Zr6PtBi2 (P-62m)

Zr6PtBi2 was modelled from Zr6PtSb2 (P-62m) by replacing Sb by Bi.

Method
The geometry is from r2SCAN (our DFT code, 500 eV cutoff) under symmetry constraints. Values from the hybrid HSE06 (our DFT code), PBEsol (our DFT code) and the machine-learned potential SevenNet-l3i5 follow a separate relaxation.

Computing times, on virtual CPUs of a shared AMD EPYC server
Method | k-points | One run
r2SCAN (our DFT code) | 5×5×8 | 56 s on 1 CPU
PBEsol (our DFT code) | 5×5×8 | 30 s on 1 CPU
OFR2 (VASP) | 5×5×8 | not given
HSE06 (our DFT code) | 5×5×8 | 43 s on 8 CPUs
SevenNet-l3i5 | n/a | under 1 s on 1 CPU
One run is the wall time to compute the 9-atom cell from scratch, at fixed geometry with those k-points, plus any analysis of its bands, orbitals and charges, which differs between methods.

HSE06 tends to make a metal's bands too wide and its moments too large, so a GGA is often nearer to measurement. The density of states is a broadened average over interpolated bands, and can be 20% or more from the value at the Fermi level itself.

Structure
The crystal is hexagonal (P-62m). Its primitive cell in extended XYZ format, in Å:
9
Lattice="0 -6.8872 3.9763 0 6.8872 3.9763 -3.7462 0 0" pbc="T T T"
Zr 0 4.136 2.388
Zr 0 -4.136 2.388
Zr 0 0 3.176
Zr -1.873 1.695 0.979
Zr -1.873 -1.695 0.979
Zr -1.873 0 5.996
Bi -1.873 -2.296 3.976
Bi -1.873 2.296 3.976
Pt 0 0 0

Properties
Property | Method and value
Formation energy (eV/atom) | r2SCAN gives −0.615, HSE06 gives −0.655, PBEsol gives −0.575, SevenNet-l3i5 gives −0.514
Volume per atom (Å³) | r2SCAN gives 22.80, HSE06 gives 22.54, PBEsol gives 22.11, SevenNet-l3i5 gives 23.06
Bulk modulus (GPa) | HSE06 gives 119, PBEsol gives 119, SevenNet-l3i5 gives 106
Density of states within 0.4 eV of E_F (states/eV per atom) | r2SCAN gives 0.67, HSE06 gives 0.51, PBEsol gives 0.75
Shear modulus (GPa) | HSE06 gives 65, PBEsol gives 60, SevenNet-l3i5 gives 24
Debye temperature from elasticity (K) | HSE06 gives 307, PBEsol gives 294, SevenNet-l3i5 gives 188

It has no band gap in r2SCAN, and the states at the Fermi level are mainly Zr d. It has none in HSE06 either.

Stability
At 0 K, r2SCAN finds no imaginary vibration at the zone centre.